Crystal record: Ru7Rh2Pt5 (P3m1)

The starting structure is that of Ru (P6_3/mmc), with 5/14 of the Ru replaced by Pt and 1/7 of the Ru replaced by Rh in one ordered arrangement.

VASP relaxed the cell in PBEsol, with PBE PAW potentials (Ru_pv, Rh_pv, Pt), a 450 eV cutoff, Gaussian smearing of 0.1 eV. A copy was also relaxed with the machine-learned potential MACE-MPA-0.

Computing times, on virtual CPUs of a shared Intel Xeon server
Method | k-points | One run
PBEsol (VASP) | 14×14×1 | 5.9 min on 4 CPUs
r2SCAN (VASP) | 14×14×1 | 17 min on 16 CPUs
MACE-MPA-0 | n/a | under 1 s on 1 CPU
One run is the wall time to compute the 14-atom cell from scratch, at fixed geometry with those k-points, plus any analysis of its bands, orbitals and charges, which differs between methods.

The density of states is a broadened average over interpolated bands, and can be 20% or more from the value at the Fermi level itself. The k-mesh alone can make changes of about 3% in the density of states, so its trend here is hardly resolved.

The crystal is trigonal (P3m1). Its primitive cell in POSCAR format:
Ru7Rh2Pt5
1.0
1.3567 0 2.3499
-2.7134 0 0
0 -30.7351 0
Ru Rh Pt
7 2 5
Direct
0.3333 0.6667 0.0359
0.6667 0.3333 0.1023
0.6667 0.3333 0.2492
0.3333 0.6667 0.3151
0.6667 0.3333 0.5376
0.6667 0.3333 0.8292
0.3333 0.6667 0.8956
0.3333 0.6667 0.6047
0.6667 0.3333 0.9656
0.3333 0.6667 0.1757
0.6667 0.3333 0.3879
0.3333 0.6667 0.4656
0.6667 0.3333 0.679
0.3333 0.6667 0.7566

At 0 K, MACE-MPA-0 finds a vibration that is very soft or unstable.

Method | Formation energy (eV/atom) | Volume per atom (Å³) | Density of states within 0.4 eV of E_F (states/eV per atom)
PBEsol | 0.017 | 14.00 | 1.17
MACE-MPA-0 | 0.013 | 14.54 | n/a

It has no band gap in PBEsol, and the states at the Fermi level are mainly Ru d and Pt d.